Relaxed structures: PdBiSe

In PdBiSe, one Pd atom in 8 was replaced by Ni, Sn or Pt. All runs used one cell of 24 atoms, in which the atoms and the lattice relaxed.

PdBiSe (P213), relaxed in HSE06:
{"group": "P2_13", "cell": {"a": 6.464}, "sites": [["Bi", "4a", 0.1286, 0.6286, 0.8714], ["Pd", "4a", 0.0122, 0.0122, 0.0122], ["Se", "4a", 0.1178, 0.8822, 0.3822]]}

PdBiSe (P213), relaxed in HSE03:
{"group": "P2_13", "cell": {"a": 6.472}, "sites": [["Bi", "4a", 0.1287, 0.6287, 0.8713], ["Pd", "4a", 0.0123, 0.0123, 0.0123], ["Se", "4a", 0.1179, 0.8821, 0.3821]]}

Ni substituting for Pd in PdBiSe (P213), 1 in 8, relaxed in r2SCAN:
{"group": "R3", "cell": {"a": 9.142, "c": 22.388}, "sites": [["Bi", "3a", 0, 0, 0.3142], ["Bi", "3a", 0, 0, 0.8134], ["Bi", "9b", 0.0839, 0.6706, 0.2289], ["Bi", "9b", 0.0927, 0.6724, 0.7265], ["Ni", "3a", 0, 0, 0.9921], ["Pd", "3a", 0, 0, 0.4953], ["Pd", "9b", 0.1587, 0.3404, 0.3354], ["Pd", "9b", 0.1589, 0.3405, 0.8349], ["Se", "3a", 0, 0, 0.1908], ["Se", "3a", 0, 0, 0.6899], ["Se", "9b", 0.0885, 0.4121, 0.1034], ["Se", "9b", 0.0986, 0.4234, 0.6057]]}

Ni substituting for Pd in PdBiSe (P213), 1 in 8, relaxed in PBEsol:
{"group": "R3", "cell": {"a": 9.04, "c": 22.131}, "sites": [["Bi", "3a", 0, 0, 0.3159], ["Bi", "3a", 0, 0, 0.8152], ["Bi", "9b", 0.0862, 0.6747, 0.2285], ["Bi", "9b", 0.0955, 0.6776, 0.7258], ["Ni", "3a", 0, 0, 0.9902], ["Pd", "3a", 0, 0, 0.4932], ["Pd", "9b", 0.1555, 0.3431, 0.336], ["Pd", "9b", 0.1562, 0.343, 0.8358], ["Se", "3a", 0, 0, 0.1904], ["Se", "3a", 0, 0, 0.6897], ["Se", "9b", 0.0883, 0.4123, 0.1034], ["Se", "9b", 0.0975, 0.424, 0.6056]]}

Ni substituting for Pd in PdBiSe (P213), 1 in 8, relaxed in HSE06:
{"group": "R3", "cell": {"a": 9.097, "c": 22.267}, "sites": [["Bi", "3a", 0, 0, 0.3145], ["Bi", "3a", 0, 0, 0.8137], ["Bi", "9b", 0.0837, 0.6705, 0.2289], ["Bi", "9b", 0.0934, 0.6735, 0.7263], ["Ni", "3a", 0, 0, 0.9915], ["Pd", "3a", 0, 0, 0.4945], ["Pd", "9b", 0.1578, 0.3413, 0.8352], ["Pd", "9b", 0.1579, 0.3413, 0.3356], ["Se", "3a", 0, 0, 0.1909], ["Se", "3a", 0, 0, 0.6901], ["Se", "9b", 0.0889, 0.4116, 0.1033], ["Se", "9b", 0.0979, 0.423, 0.6057]]}

Sn substituting for Pd in PdBiSe (P213), 1 in 8, relaxed in r2SCAN:
{"group": "R3", "cell": {"a": 9.306, "c": 22.761}, "sites": [["Bi", "3a", 0, 0, 0.3123], ["Bi", "3a", 0, 0, 0.8112], ["Bi", "9b", 0.0596, 0.6725, 0.7332], ["Bi", "9b", 0.0895, 0.6774, 0.2285], ["Pd", "3a", 0, 0, 0.4961], ["Pd", "9b", 0.1473, 0.3376, 0.3351], ["Pd", "9b", 0.1589, 0.3376, 0.8353], ["Se", "3a", 0, 0, 0.1904], ["Se", "3a", 0, 0, 0.6887], ["Se", "9b", 0.0851, 0.406, 0.5991], ["Se", "9b", 0.0929, 0.4095, 0.1039], ["Sn", "3a", 0, 0, 0.996]]}

Sn substituting for Pd in PdBiSe (P213), 1 in 8, relaxed in PBEsol:
{"group": "R3", "cell": {"a": 9.192, "c": 22.545}, "sites": [["Bi", "3a", 0, 0, 0.1871], ["Bi", "3a", 0, 0, 0.6858], ["Bi", "9b", 0.0114, 0.7296, 0.9337], ["Bi", "9b", 0.0167, 0.7589, 0.4388], ["Pd", "3a", 0, 0, 0.5062], ["Pd", "9b", 0.0073, 0.4786, 0.9972], ["Pd", "9b", 0.0081, 0.4885, 0.4973], ["Se", "3a", 0, 0, 0.3119], ["Se", "3a", 0, 0, 0.81], ["Se", "9b", 0.0135, 0.2644, 0.0679], ["Se", "9b", 0.0154, 0.2562, 0.5628], ["Sn", "3a", 0, 0, 0.0058]]}

Sn substituting for Pd in PdBiSe (P213), 1 in 8, relaxed in HSE06:
{"group": "R3", "cell": {"a": 9.258, "c": 22.66}, "sites": [["Bi", "3a", 0, 0, 0.3127], ["Bi", "3a", 0, 0, 0.8107], ["Bi", "9b", 0.0585, 0.6738, 0.7334], ["Bi", "9b", 0.0904, 0.6798, 0.2282], ["Pd", "3a", 0, 0, 0.4952], ["Pd", "9b", 0.1446, 0.3386, 0.3355], ["Pd", "9b", 0.1573, 0.3387, 0.8354], ["Se", "3a", 0, 0, 0.191], ["Se", "3a", 0, 0, 0.6881], ["Se", "9b", 0.0876, 0.4067, 0.5988], ["Se", "9b", 0.0939, 0.4091, 0.1041], ["Sn", "3a", 0, 0, 0.9959]]}

Pt substituting for Pd in PdBiSe (P213), 1 in 8, relaxed in r2SCAN:
{"group": "R3", "cell": {"a": 9.188, "c": 22.519}, "sites": [["Bi", "3a", 0, 0, 0.1866], ["Bi", "3a", 0, 0, 0.6862], ["Bi", "9b", 0.0031, 0.7503, 0.9377], ["Bi", "9b", 0.0056, 0.7524, 0.4383], ["Pd", "3a", 0, 0, 0.5054], ["Pd", "9b", 0.007, 0.4919, 0.4982], ["Pd", "9b", 0.0071, 0.4919, 0.9987], ["Pt", "3a", 0, 0, 0.0039], ["Se", "3a", 0, 0, 0.3097], ["Se", "3a", 0, 0, 0.809], ["Se", "9b", 0.0082, 0.2542, 0.5635], ["Se", "9b", 0.0094, 0.2513, 0.0634]]}

Pt substituting for Pd in PdBiSe (P213), 1 in 8, relaxed in PBEsol:
{"group": "R3", "cell": {"a": 9.087, "c": 22.274}, "sites": [["Bi", "3a", 0, 0, 0.1847], ["Bi", "3a", 0, 0, 0.6844], ["Bi", "9b", 0.0076, 0.7521, 0.9381], ["Bi", "9b", 0.0107, 0.7551, 0.4389], ["Pd", "3a", 0, 0, 0.5075], ["Pd", "9b", 0.0097, 0.4893, 0.4975], ["Pd", "9b", 0.0099, 0.489, 0.998], ["Pt", "3a", 0, 0, 0.0059], ["Se", "3a", 0, 0, 0.3099], ["Se", "3a", 0, 0, 0.8092], ["Se", "9b", 0.0073, 0.2537, 0.5635], ["Se", "9b", 0.009, 0.2519, 0.0635]]}

Pt substituting for Pd in PdBiSe (P213), 1 in 8, relaxed in HSE06:
{"group": "R3", "cell": {"a": 9.142, "c": 22.404}, "sites": [["Bi", "3a", 0, 0, 0.1864], ["Bi", "3a", 0, 0, 0.6857], ["Bi", "9b", 0.0038, 0.7506, 0.9377], ["Bi", "9b", 0.0067, 0.7529, 0.4384], ["Pd", "3a", 0, 0, 0.5061], ["Pd", "9b", 0.008, 0.491, 0.498], ["Pd", "9b", 0.008, 0.4909, 0.9985], ["Pt", "3a", 0, 0, 0.0046], ["Se", "3a", 0, 0, 0.3096], ["Se", "3a", 0, 0, 0.8085], ["Se", "9b", 0.0088, 0.2546, 0.5635], ["Se", "9b", 0.0102, 0.2512, 0.0635]]}

Pt substituting for Pd in PdBiSe (P213), 1 in 8, relaxed in HSE03:
{"group": "R3", "cell": {"a": 9.152, "c": 22.432}, "sites": [["Bi", "3a", 0, 0, 0.1864], ["Bi", "3a", 0, 0, 0.6857], ["Bi", "9b", 0.004, 0.7507, 0.9378], ["Bi", "9b", 0.0069, 0.753, 0.4384], ["Pd", "3a", 0, 0, 0.5062], ["Pd", "9b", 0.0081, 0.4909, 0.498], ["Pd", "9b", 0.0081, 0.4908, 0.9984], ["Pt", "3a", 0, 0, 0.0047], ["Se", "3a", 0, 0, 0.3096], ["Se", "3a", 0, 0, 0.8085], ["Se", "9b", 0.0088, 0.2545, 0.5635], ["Se", "9b", 0.0102, 0.2513, 0.0635]]}
